Relaxed structures: SiGe

In SiGe at 4 GPa, every Si atom was replaced by Pt or Pb. Each began in the structure of SiGe, and the atoms and the lattice relaxed at 4 GPa within its symmetry.

PtGe (F-43m), at 4 GPa, relaxed in LDA:
{"group": "F-43m", "cell": {"a": 5.45}, "sites": [["Ge", "4b", 0, 0, 0.5], ["Pt", "4d", 0.25, 0.25, 0.75]]}

PbGe (F-43m), at 4 GPa, relaxed in LDA:
{"group": "F-43m", "cell": {"a": 6.106}, "sites": [["Ge", "4b", 0, 0, 0.5], ["Pb", "4d", 0.25, 0.25, 0.75]]}
